Relaxed structures: ZrSSe

The amount of N in ZrSSe was varied, by putting it in place of one S atom in cells of 36, 24 and 12 atoms. In each cell the atoms and the lattice relaxed.

N substituting for S in ZrSSe (C2/m), 8.33% N, relaxed in PBE+D3(BJ):
36
Lattice="5.5015 3.2654 5.869 5.5015 -3.2654 -5.869 -5.5015 9.4735 -5.874" pbc="T T T"
Zr 1.845 3.058 -8.785
Zr 0 6.273 -8.824
S 3.669 2.005 -7.368
S 0 8.38 -7.379
S -3.624 8.404 -7.341
S 3.624 8.404 -7.341
Se 1.863 5.207 -7.227
Se 1.828 1.014 -4.57
Se 5.501 1.035 -4.574
Se -1.823 7.403 -4.568
Se 1.823 7.403 -4.568
Se 5.501 7.403 -4.565
S 0 4.183 -4.398
S 3.656 4.209 -4.388
N 0 10.577 -3.746
Zr 1.823 3.153 -2.952
Zr 5.501 3.192 -2.987
Zr -1.682 9.635 -3.042
Zr 1.682 9.635 -3.042
Zr 3.665 -0.09 -2.947
Zr 7.338 -0.09 -2.947
Zr 0 6.294 -2.938
Zr 3.657 6.323 -2.916
S 1.832 5.27 -1.499
S 5.501 5.28 -1.503
Se 3.638 8.473 -1.358
Se 0 2.035 -1.346
Se 3.679 2.073 -1.334
Se 7.324 2.073 -1.334
Se 0 8.404 -1.314
Se 3.674 4.279 1.299
S 1.85 1.095 1.466
S 9.153 1.096 1.466
S 1.845 7.474 1.481
Zr 5.501 3.02 2.868
Zr 3.679 6.418 2.917

N substituting for S in ZrSSe (C2/m), 12.5% N, relaxed in PBE+D3(BJ):
24
Lattice="3.6658 -6.3526 0.025 -3.6658 -6.3526 0.025 -3.6658 -0.119 -11.7034" pbc="T T T"
Se -3.666 -8.615 -10.39
Se -3.666 -2.24 -10.397
S -5.508 -5.42 -10.231
S -1.824 -5.42 -10.231
Zr -3.666 -6.439 -8.823
Zr 0 -6.449 -8.786
Zr -1.832 -3.328 -8.757
Zr -1.834 -9.68 -8.732
S -3.666 -4.358 -7.333
S 0 -4.348 -7.325
Se -1.821 -1.173 -7.171
Se -1.845 -7.525 -7.146
Se -1.829 -11.646 -4.513
Se -1.837 -5.293 -4.538
S 0 -8.474 -4.372
N 0 -2.116 -3.718
Zr -1.97 -9.415 -2.993
Zr -3.666 -6.54 -2.96
Zr -1.695 -3.063 -3.018
Zr 0 -6.398 -2.911
Se 0 -10.577 -1.373
S -1.793 -7.375 -1.428
S 1.793 -7.375 -1.428
Se 0 -4.269 -1.293

N substituting for S in ZrSSe (C2/m), 25% N, relaxed in PBE+D3(BJ):
12
Lattice="-1.8337 -3.431 5.9445 1.8266 2.9682 5.6047 -3.6528 6.3964 -0.335" pbc="T T T"
Zr -3.519 6.41 2.388
Zr -1.835 3.032 2.731
S -3.614 2.074 4.242
S -0.045 2.083 4.228
Se -1.811 5.266 4.157
Se -1.83 -1.069 4.381
Se -1.861 7.036 6.683
S -0.005 3.883 6.929
Se -1.82 0.592 6.971
N -3.656 3.898 7.601
Zr -1.959 2.976 8.326
Zr -3.658 5.818 8.313
